Relaxed structures: PtCu5Zn6

One point defect at a time was put into PtCu5Zn6: Cu vacancy (site 3 of 3); Cu-on-Zn antisite (next to 7 Cu, 1 Pt and 4 Zn). The perfect cell has 36 atoms. Its lattice was held, and the atoms relaxed.

A neutral Cu vacancy (site 3 of 3) in PtCu5Zn6 (Immm), 36-atom cell, relaxed in PBEsol:
{"group": "Imm2", "cell": {"a": 6.944, "b": 11.429, "c": 11.475}, "sites": [["Cu", "2a", 0, 0, 0.3335], ["Cu", "2a", 0, 0, 0.6686], ["Cu", "2b", 0, 0.5, 0.4999], ["Cu", "2b", 0, 0.5, 0.8298], ["Cu", "4d", 0, 0.1621, 0.5046], ["Cu", "4d", 0, 0.1625, 0.8248], ["Cu", "4d", 0, 0.1668, 0.1691], ["Cu", "4d", 0, 0.3286, 0.336], ["Cu", "4d", 0, 0.3311, 0.6699], ["Pt", "2a", 0, 0, 0.9968], ["Pt", "4d", 0, 0.3279, 0.9948], ["Zn", "4c", 0.2353, 0.5, 0.3287], ["Zn", "4c", 0.2427, 0.5, 0.0047], ["Zn", "4c", 0.248, 0.5, 0.6677], ["Zn", "8e", 0.2401, 0.3378, 0.168], ["Zn", "8e", 0.2417, 0.3338, 0.5008], ["Zn", "8e", 0.2454, 0.166, 0.3314]]}

A neutral Cu vacancy (site 3 of 3) in PtCu5Zn6 (Immm), 36-atom cell, relaxed in r2SCAN (doubtful: it relaxed to a cell whose proportions differ from the given one's by over 8%):
{"group": "Imm2", "cell": {"a": 6.505, "b": 11.88, "c": 11.923}, "sites": [["Cu", "2a", 0, 0, 0.3327], ["Cu", "2a", 0, 0, 0.6707], ["Cu", "2b", 0, 0.5, 0.4984], ["Cu", "2b", 0, 0.5, 0.8324], ["Cu", "4d", 0, 0.1618, 0.8269], ["Cu", "4d", 0, 0.1618, 0.5047], ["Cu", "4d", 0, 0.1668, 0.1665], ["Cu", "4d", 0, 0.3282, 0.3355], ["Cu", "4d", 0, 0.3293, 0.6717], ["Pt", "2a", 0, 0, 0.9962], ["Pt", "4d", 0, 0.3274, 0.9936], ["Zn", "4c", 0.2291, 0.5, 0.3264], ["Zn", "4c", 0.2432, 0.5, 0.0061], ["Zn", "4c", 0.2447, 0.5, 0.6674], ["Zn", "8e", 0.2375, 0.3395, 0.1681], ["Zn", "8e", 0.2376, 0.334, 0.5016], ["Zn", "8e", 0.2427, 0.1655, 0.3307]]}

A neutral Cu-on-Zn antisite (next to 7 Cu, 1 Pt and 4 Zn) in PtCu5Zn6 (Immm), 36-atom cell, relaxed in PBEsol:
36
Lattice="0 -6.9442 0 5.7144 -3.4721 5.7373 -5.7144 -3.4721 5.7373" pbc="T T T"
Pt 0 -6.94 0.001
Cu -1.905 -6.949 1.947
Cu 1.925 -6.94 1.946
Zn 0.004 -5.187 1.931
Cu -1.905 -3.47 1.945
Cu 1.919 -3.473 1.942
Zn 0.01 -1.757 1.929
Zn -1.905 -8.657 3.818
Zn 1.899 -8.657 3.815
Cu 0.005 -6.946 3.797
Zn -1.905 -5.239 3.808
Zn 1.934 -5.224 3.787
Cu 0.001 -3.472 3.789
Pt 1.905 -10.413 5.739
Zn 3.81 -8.627 5.726
Cu -5.71 -6.947 5.737
Cu 1.901 -6.947 5.737
Zn -3.82 -5.257 5.729
Zn 0.01 -5.257 5.729
Zn 3.81 -5.257 5.733
Pt -1.905 -3.495 5.732
Zn -3.78 -8.638 5.771
Zn -0.03 -8.638 5.771
Cu -1.905 -6.939 5.753
Cu -0.02 -10.412 7.683
Zn 1.901 -8.659 7.668
Cu -1.905 -8.647 7.664
Cu -0.014 -6.945 7.68
Zn -1.905 -5.232 7.668
Zn 1.895 -5.229 7.666
Cu -1.905 -10.41 9.512
Cu 1.9 -10.418 9.534
Zn -0.03 -8.696 9.525
Cu -1.905 -6.942 9.517
Cu 1.903 -6.944 9.527
Zn 0.006 -12.129 9.552

A neutral Cu-on-Zn antisite (next to 7 Cu, 1 Pt and 4 Zn) in PtCu5Zn6 (Immm), 36-atom cell, relaxed in r2SCAN (doubtful: it relaxed to a cell whose proportions differ from the given one's by over 8%):
36
Lattice="0 -6.5048 0 5.9401 -3.2524 5.9617 -5.9401 -3.2524 5.9617" pbc="T T T"
Pt -0.003 -6.498 0.003
Cu -1.98 -6.511 1.989
Zn 0.005 -4.843 2.01
Cu 1.996 -3.259 2.035
Cu -1.98 -3.248 2.038
Zn 0.015 -1.662 2.005
Cu 0.007 -6.508 3.93
Zn 1.999 -4.908 3.944
Zn -1.98 -8.091 3.967
Zn 1.98 -8.096 3.955
Zn -1.98 -4.924 3.956
Cu 0 -3.251 3.969
Zn 3.96 -8.049 5.946
Pt 1.983 -9.751 5.965
Zn -3.934 -8.068 5.987
Zn -0.026 -8.068 5.987
Cu -5.932 -6.511 5.959
Cu -1.98 -6.499 5.98
Cu 1.971 -6.511 5.959
Zn 3.96 -4.956 5.954
Zn -3.969 -4.948 5.96
Zn 0.009 -4.948 5.96
Pt -1.98 -3.275 5.956
Cu -3.936 -9.748 7.956
Cu -0.024 -9.748 7.956
Cu -1.98 -8.078 7.967
Zn 1.975 -8.095 7.972
Cu -0.016 -6.512 7.997
Zn -1.98 -4.92 7.969
Zn 1.965 -4.915 7.967
Zn 0 -11.349 9.917
Cu 1.973 -9.76 9.892
Cu -1.98 -9.745 9.856
Zn -0.019 -8.161 9.905
Cu -1.98 -6.508 9.922
Cu 1.98 -6.503 9.93
